Relaxed structures: SrN

Films of SrN with (001) faces were cut to different thicknesses. Each has the bulk's composition, and bare surfaces. The in-plane lattice was held at the bulk's, and all atoms relaxed.

SrN (C2/m), relaxed in r2SCAN+D3(BJ):
{"group": "C2/m", "cell": {"a": 13.46, "b": 3.747, "c": 6.693, "beta": 94.48}, "sites": [["N", "4i", 0.0225, 0.5, 0.582], ["N", "4i", 0.2474, 0.5, 0.2489], ["Sr", "4i", 0.1464, 0, 0.4066], ["Sr", "4i", 0.1512, 0.5, 0.8929]]}

The (001) surface of SrN (C2/m), 6.6 Å film, relaxed in r2SCAN:
8
Lattice="7.0504 0.0032 0 -1.0086 3.6307 0 0 0 18.2118" pbc="T T F"
Sr 1.57 2.392 6.608
N 3.245 0.901 7.56
Sr 4.333 3.159 8.352
N 0.049 1.969 8.578
N 6.519 1.811 9.634
Sr 2.235 0.621 9.86
N 3.323 2.879 10.652
Sr 4.998 1.388 11.604

The (001) surface of SrN (C2/m), 6.6 Å film, relaxed in PBEsol:
8
Lattice="6.9548 -0.0003 0 -0.9967 3.5878 0 0 0 18.2118" pbc="T T F"
Sr 1.53 2.357 6.625
N 3.198 0.888 7.573
Sr 4.28 3.121 8.359
N 0.049 1.946 8.574
N 6.427 1.786 9.638
Sr 2.197 0.61 9.853
N 3.279 2.843 10.639
Sr 4.947 1.374 11.587

The (001) surface of SrN (C2/m), 6.6 Å film, relaxed in r2SCAN+D3(BJ):
8
Lattice="6.986 -0.0038 0 -1.003 3.6104 0 0 0 18.2118" pbc="T T F"
Sr 1.544 2.373 6.597
N 3.214 0.893 7.554
Sr 4.298 3.139 8.354
N 0.043 1.956 8.573
N 6.461 1.795 9.638
Sr 2.206 0.613 9.858
N 3.29 2.859 10.658
Sr 4.96 1.378 11.615

The (001) surface of SrN (C2/m), 13.3 Å film, relaxed in r2SCAN:
16
Lattice="7.0504 0.0032 0 -1.0086 3.6307 0 0 0 24.8591" pbc="T T F"
Sr 1.528 2.38 6.543
N 3.195 0.888 7.516
Sr 4.231 3.131 8.386
N -0.053 1.941 8.473
N 6.457 1.794 9.549
Sr 2.13 0.592 9.78
N 3.081 2.811 10.756
Sr 4.987 1.386 11.655
Sr 2.106 2.541 13.204
N 4.013 1.115 14.103
Sr 4.964 3.334 15.079
N 0.637 2.132 15.31
N 0.097 1.982 16.386
Sr 2.862 0.795 16.473
N 3.899 3.039 17.344
Sr 5.565 1.546 18.317

The (001) surface of SrN (C2/m), 13.3 Å film, relaxed in PBEsol:
16
Lattice="6.9548 -0.0003 0 -0.9967 3.5878 0 0 0 24.8591" pbc="T T F"
Sr 1.498 2.348 6.591
N 3.156 0.877 7.558
Sr 4.191 3.097 8.424
N -0.039 1.922 8.502
N 6.38 1.772 9.587
Sr 2.104 0.584 9.805
N 3.056 2.781 10.771
Sr 4.943 1.373 11.671
Sr 2.053 2.503 13.188
N 3.94 1.094 14.088
Sr 4.892 3.291 15.055
N 0.615 2.103 15.273
Sr 2.804 0.779 16.435
N 0.08 1.954 16.357
N 3.839 2.999 17.302
Sr 5.498 1.527 18.268

The (001) surface of SrN (C2/m), 13.3 Å film, relaxed in r2SCAN+D3(BJ):
16
Lattice="6.986 -0.0038 0 -1.003 3.6104 0 0 0 24.8591" pbc="T T F"
Sr 1.516 2.366 6.546
N 3.179 0.883 7.519
Sr 4.214 3.115 8.399
N -0.044 1.932 8.484
N 6.415 1.782 9.569
Sr 2.117 0.588 9.785
N 3.065 2.796 10.763
Sr 4.962 1.378 11.671
Sr 2.063 2.518 13.189
N 3.96 1.1 14.096
Sr 4.908 3.308 15.074
N 0.61 2.114 15.29
N 0.083 1.968 16.375
Sr 2.811 0.781 16.46
N 3.846 3.013 17.34
Sr 5.509 1.53 18.313

The (001) surface of SrN (C2/m), 19.9 Å film, relaxed in r2SCAN:
24
Lattice="7.0504 0.0032 0 -1.0086 3.6307 0 0 0 31.5065" pbc="T T F"
Sr 1.505 2.374 6.509
N 3.174 0.882 7.479
N -0.076 1.934 8.443
Sr 4.211 3.125 8.354
N 6.433 1.787 9.519
Sr 2.106 0.585 9.738
N 3.058 2.805 10.721
Sr 4.965 1.379 11.628
Sr 2.062 2.528 13.14
N 3.963 1.101 14.07
Sr 4.853 3.303 15.109
N 0.54 2.105 15.21
N 0.029 1.964 16.296
Sr 2.767 0.769 16.398
N 3.657 2.971 17.436
Sr 5.558 1.544 18.367
Sr 2.654 2.693 19.879
N 4.561 1.267 20.785
Sr 5.513 3.487 21.768
N 1.187 2.285 21.987
N 0.645 2.135 23.064
Sr 3.408 0.947 23.152
N 4.446 3.19 24.027
Sr 6.114 1.699 24.998

The (001) surface of SrN (C2/m), 19.9 Å film, relaxed in PBEsol:
24
Lattice="6.9548 -0.0003 0 -0.9967 3.5878 0 0 0 31.5065" pbc="T T F"
Sr 1.471 2.341 6.584
N 3.132 0.87 7.549
Sr 4.168 3.09 8.418
N -0.063 1.915 8.498
N 6.353 1.765 9.583
Sr 2.079 0.578 9.792
N 3.032 2.775 10.764
Sr 4.921 1.367 11.67
Sr 2.016 2.492 13.155
N 3.898 1.083 14.083
Sr 4.792 3.263 15.114
N 0.531 2.08 15.205
N 0.029 1.94 16.302
Sr 2.723 0.756 16.393
N 3.616 2.937 17.423
Sr 5.498 1.527 18.351
Sr 2.593 2.653 19.836
N 4.482 1.245 20.742
Sr 5.436 3.442 21.715
N 1.161 2.255 21.924
N 0.623 2.105 23.008
Sr 3.346 0.93 23.089
N 4.383 3.15 23.957
Sr 6.043 1.679 24.922

The (001) surface of SrN (C2/m), 19.9 Å film, relaxed in r2SCAN+D3(BJ):
24
Lattice="6.986 -0.0038 0 -1.003 3.6104 0 0 0 31.5065" pbc="T T F"
Sr 1.503 2.362 6.527
N 3.168 0.88 7.499
Sr 4.204 3.112 8.382
N -0.056 1.929 8.469
N 6.401 1.778 9.554
Sr 2.104 0.585 9.759
N 3.053 2.793 10.742
Sr 4.951 1.375 11.658
Sr 2.033 2.509 13.139
N 3.924 1.09 14.075
Sr 4.814 3.282 15.115
N 0.528 2.091 15.206
N 0.032 1.953 16.301
Sr 2.732 0.759 16.391
N 3.622 2.951 17.431
Sr 5.513 1.532 18.367
Sr 2.595 2.665 19.848
N 4.493 1.248 20.764
Sr 5.442 3.456 21.747
N 1.144 2.262 21.952
N 0.616 2.116 23.037
Sr 3.342 0.928 23.125
N 4.378 3.161 24.008
Sr 6.043 1.679 24.979
